Relaxed structures: GeO2

A uniaxial stress strained GeO2 along [001]. Positive strain is tensile. The atoms and the rest of the lattice relaxed, so that the only stress is the imposed one.

GeO2 (P42/mnm), -1.5% uniaxial strain along [001], relaxed in PBEsol (VASP):
{"group": "P4_2/mnm", "cell": {"a": 4.45, "c": 2.844}, "sites": [["Ge", "2a", 0, 0, 0], ["O", "4f", 0.1936, 0.8064, 0.5]]}

GeO2 (P42/mnm), -0.75% uniaxial strain along [001], relaxed in PBEsol (VASP):
{"group": "P4_2/mnm", "cell": {"a": 4.438, "c": 2.865}, "sites": [["Ge", "2a", 0, 0, 0], ["O", "4f", 0.1937, 0.8063, 0.5]]}

GeO2 (P42/mnm), +0.75% uniaxial strain along [001], relaxed in PBEsol (VASP):
{"group": "P4_2/mnm", "cell": {"a": 4.414, "c": 2.909}, "sites": [["Ge", "2a", 0, 0, 0], ["O", "4f", 0.1939, 0.8061, 0.5]]}

GeO2 (P42/mnm), +1.5% uniaxial strain along [001], relaxed in PBEsol (VASP):
{"group": "P4_2/mnm", "cell": {"a": 4.403, "c": 2.93}, "sites": [["Ge", "2a", 0, 0, 0], ["O", "4f", 0.194, 0.806, 0.5]]}

GeO2 (P42/mnm), +1.5% uniaxial strain along [001], other dimensions held, relaxed in PBEsol (VASP):
{"group": "P4_2/mnm", "cell": {"a": 4.426, "c": 2.93}, "sites": [["Ge", "2a", 0, 0, 0], ["O", "4f", 0.1936, 0.8064, 0.5]]}
